Relaxed structures: GaAlBN3

Hydrostatic pressure was applied to GaAlBN3. The atoms and the lattice relaxed at each pressure.

GaAlBN3 (P3m1), at 1.5 GPa, relaxed in PBE (VASP):
{"group": "P3m1", "cell": {"a": 2.985, "c": 14.64}, "sites": [["Al", "1a", 0, 0, 0.0013], ["Al", "1c", "2/3", "1/3", 0.5017], ["B", "1a", 0, 0, 0.3361], ["B", "1a", 0, 0, 0.6507], ["Ga", "1c", "2/3", "1/3", 0.18], ["Ga", "1c", "2/3", "1/3", 0.82], ["N", "1a", 0, 0, 0.2326], ["N", "1a", 0, 0, 0.5473], ["N", "1a", 0, 0, 0.8739], ["N", "1c", "2/3", "1/3", 0.0479], ["N", "1c", "2/3", "1/3", 0.3723], ["N", "1c", "2/3", "1/3", 0.6863]]}

GaAlBN3 (P3m1), at 3 GPa, relaxed in PBE (VASP):
{"group": "P3m1", "cell": {"a": 2.977, "c": 14.615}, "sites": [["Al", "1a", 0, 0, 0.0013], ["Al", "1c", "2/3", "1/3", 0.5016], ["B", "1a", 0, 0, 0.3362], ["B", "1a", 0, 0, 0.6508], ["Ga", "1c", "2/3", "1/3", 0.1799], ["Ga", "1c", "2/3", "1/3", 0.8199], ["N", "1a", 0, 0, 0.2326], ["N", "1a", 0, 0, 0.5473], ["N", "1a", 0, 0, 0.8739], ["N", "1c", "2/3", "1/3", 0.0479], ["N", "1c", "2/3", "1/3", 0.3723], ["N", "1c", "2/3", "1/3", 0.6863]]}

GaAlBN3 (P3m1), at 4.5 GPa, relaxed in PBE (VASP):
{"group": "P3m1", "cell": {"a": 2.97, "c": 14.59}, "sites": [["Al", "1a", 0, 0, 0.0013], ["Al", "1c", "2/3", "1/3", 0.5016], ["B", "1a", 0, 0, 0.3362], ["B", "1a", 0, 0, 0.6509], ["Ga", "1c", "2/3", "1/3", 0.1799], ["Ga", "1c", "2/3", "1/3", 0.8198], ["N", "1a", 0, 0, 0.2327], ["N", "1a", 0, 0, 0.5474], ["N", "1a", 0, 0, 0.8739], ["N", "1c", "2/3", "1/3", 0.0479], ["N", "1c", "2/3", "1/3", 0.3723], ["N", "1c", "2/3", "1/3", 0.6863]]}
